Relaxed structures: WRh2Al

In WRh2Al, every W atom was replaced by Nb, Mo or Ta. Each began in the structure of WRh2Al, and the atoms and the lattice relaxed within its symmetry.

WRh2Al (P4/mmm), relaxed in OFR2 (VASP):
{"group": "P4/mmm", "cell": {"a": 2.812, "c": 6.973}, "sites": [["Al", "1d", 0.5, 0.5, 0.5], ["Rh", "2g", 0, 0, 0.2687], ["W", "1c", 0.5, 0.5, 0]]}

WRh2Al (P4/mmm), relaxed in r2SCAN+rVV10+SOC (our DFT code):
{"group": "P4/mmm", "cell": {"a": 2.815, "c": 6.959}, "sites": [["Al", "1d", 0.5, 0.5, 0.5], ["Rh", "2g", 0, 0, 0.2698], ["W", "1c", 0.5, 0.5, 0]]}

NbRh2Al (P4/mmm), relaxed in OFR2 (VASP):
{"group": "P4/mmm", "cell": {"a": 2.871, "c": 6.93}, "sites": [["Al", "1d", 0.5, 0.5, 0.5], ["Nb", "1c", 0.5, 0.5, 0], ["Rh", "2g", 0, 0, 0.2739]]}

NbRh2Al (P4/mmm), relaxed in r2SCAN+rVV10+SOC (our DFT code):
{"group": "P4/mmm", "cell": {"a": 2.877, "c": 6.925}, "sites": [["Al", "1d", 0.5, 0.5, 0.5], ["Nb", "1c", 0.5, 0.5, 0], ["Rh", "2g", 0, 0, 0.2754]]}

NbRh2Al (P4/mmm), relaxed in HSE06 (our DFT code):
{"group": "P4/mmm", "cell": {"a": 2.87, "c": 6.919}, "sites": [["Al", "1d", 0.5, 0.5, 0.5], ["Nb", "1c", 0.5, 0.5, 0], ["Rh", "2g", 0, 0, 0.2768]]}

MoRh2Al (P4/mmm), relaxed in OFR2 (VASP):
{"group": "P4/mmm", "cell": {"a": 2.809, "c": 6.959}, "sites": [["Al", "1d", 0.5, 0.5, 0.5], ["Mo", "1c", 0.5, 0.5, 0], ["Rh", "2g", 0, 0, 0.2686]]}

MoRh2Al (P4/mmm), relaxed in r2SCAN+rVV10+SOC (our DFT code):
{"group": "P4/mmm", "cell": {"a": 2.813, "c": 6.949}, "sites": [["Al", "1d", 0.5, 0.5, 0.5], ["Mo", "1c", 0.5, 0.5, 0], ["Rh", "2g", 0, 0, 0.27]]}

MoRh2Al (P4/mmm), relaxed in HSE06 (our DFT code):
{"group": "P4/mmm", "cell": {"a": 2.803, "c": 6.942}, "sites": [["Al", "1d", 0.5, 0.5, 0.5], ["Mo", "1c", 0.5, 0.5, 0], ["Rh", "2g", 0, 0, 0.2701]]}

TaRh2Al (P4/mmm), relaxed in OFR2 (VASP):
{"group": "P4/mmm", "cell": {"a": 2.875, "c": 6.911}, "sites": [["Al", "1d", 0.5, 0.5, 0.5], ["Rh", "2g", 0, 0, 0.2733], ["Ta", "1c", 0.5, 0.5, 0]]}

TaRh2Al (P4/mmm), relaxed in r2SCAN+rVV10+SOC (our DFT code):
{"group": "P4/mmm", "cell": {"a": 2.879, "c": 6.896}, "sites": [["Al", "1d", 0.5, 0.5, 0.5], ["Rh", "2g", 0, 0, 0.274], ["Ta", "1c", 0.5, 0.5, 0]]}

TaRh2Al (P4/mmm), relaxed in HSE06 (our DFT code):
{"group": "P4/mmm", "cell": {"a": 2.872, "c": 6.918}, "sites": [["Al", "1d", 0.5, 0.5, 0.5], ["Rh", "2g", 0, 0, 0.2761], ["Ta", "1c", 0.5, 0.5, 0]]}

TaRh2Al (P4/mmm), held on the lattice of WRh2Al, relaxed in r2SCAN (our DFT code):
{"group": "P4/mmm", "cell": {"a": 2.822, "c": 6.976}, "sites": [["Al", "1d", 0.5, 0.5, 0.5], ["Rh", "2g", 0, 0, 0.2741], ["Ta", "1c", 0.5, 0.5, 0]]}

TaRh2Al (P4/mmm), held on the lattice of WRh2Al, relaxed in PBEsol (our DFT code):
{"group": "P4/mmm", "cell": {"a": 2.812, "c": 6.964}, "sites": [["Al", "1d", 0.5, 0.5, 0.5], ["Rh", "2g", 0, 0, 0.2728], ["Ta", "1c", 0.5, 0.5, 0]]}

TaRh2Al (P4/mmm), held on the lattice of WRh2Al, relaxed in LDA (Quantum ESPRESSO):
{"group": "P4/mmm", "cell": {"a": 2.793, "c": 6.926}, "sites": [["Al", "1d", 0.5, 0.5, 0.5], ["Rh", "2g", 0, 0, 0.273], ["Ta", "1c", 0.5, 0.5, 0]]}

TaRh2Al (P4/mmm), held on the lattice of WRh2Al, relaxed in OFR2 (VASP):
{"group": "P4/mmm", "cell": {"a": 2.812, "c": 6.973}, "sites": [["Al", "1d", 0.5, 0.5, 0.5], ["Rh", "2g", 0, 0, 0.2733], ["Ta", "1c", 0.5, 0.5, 0]]}

TaRh2Al (P4/mmm), held on the lattice of WRh2Al, relaxed in r2SCAN+rVV10+SOC (our DFT code):
{"group": "P4/mmm", "cell": {"a": 2.815, "c": 6.959}, "sites": [["Al", "1d", 0.5, 0.5, 0.5], ["Rh", "2g", 0, 0, 0.2742], ["Ta", "1c", 0.5, 0.5, 0]]}

TaRh2Al (P4/mmm), held on the lattice of WRh2Al, relaxed in HSE06 (our DFT code):
{"group": "P4/mmm", "cell": {"a": 2.806, "c": 6.966}, "sites": [["Al", "1d", 0.5, 0.5, 0.5], ["Rh", "2g", 0, 0, 0.276], ["Ta", "1c", 0.5, 0.5, 0]]}
